Relaxed structures: TiSSe

A second layer was laid on a sheet of TiSSe, in different stackings. The atoms and the in-plane lattice relaxed, and the threefold axis kept the layers from sliding.

A sheet of TiSSe, relaxed in PBE+D3(BJ) (GPAW):
3
Lattice="3.4253 0 0 -1.7126 2.9664 0 0 0 15.9875" pbc="T T F"
Se 0 1.978 6.491
Ti 0 0 8.13
S 1.713 0.989 9.489

A sheet of TiSSe, two layers, parallel, Se over S, relaxed in PBE+D3(BJ) (GPAW):
6
Lattice="3.4219 0 0 -1.711 2.9635 0 0 0 22.6913" pbc="T T F"
Se 1.711 0.988 6.674
Ti 0 1.976 8.316
S 0 0 9.669
Se 0 0 13.024
Ti 1.711 0.988 14.655
S 0 1.976 16.018

A sheet of TiSSe, two layers, parallel, Se over Ti, relaxed in PBE+D3(BJ) (GPAW):
6
Lattice="3.4194 0 0 -1.7097 2.9613 0 0 0 21.9913" pbc="T T F"
Se 1.71 0.987 6.493
Ti 0 1.974 8.134
S 0 0 9.493
Se 0 1.974 12.501
Ti 0 0 14.134
S 1.71 0.987 15.499

A sheet of TiSSe, two layers, turned 180°, Se over S, relaxed in PBE+D3(BJ) (GPAW):
6
Lattice="3.4213 0 0 -1.7107 2.963 0 0 0 22.6913" pbc="T T F"
Se 1.711 0.988 6.681
Ti 0 1.975 8.324
S 0 0 9.676
Se 0 0 13.017
Ti 0 1.975 14.647
S 1.711 0.988 16.011

A sheet of TiSSe, two layers, turned 180°, Se over Se, relaxed in PBE+D3(BJ) (GPAW):
6
Lattice="3.4195 0 0 -1.7098 2.9614 0 0 0 21.9913" pbc="T T F"
Se 1.71 0.987 6.549
Ti 0 1.974 8.19
S 0 0 9.548
Se 1.71 0.987 12.446
Ti 0 0 14.079
S 0 1.974 15.443
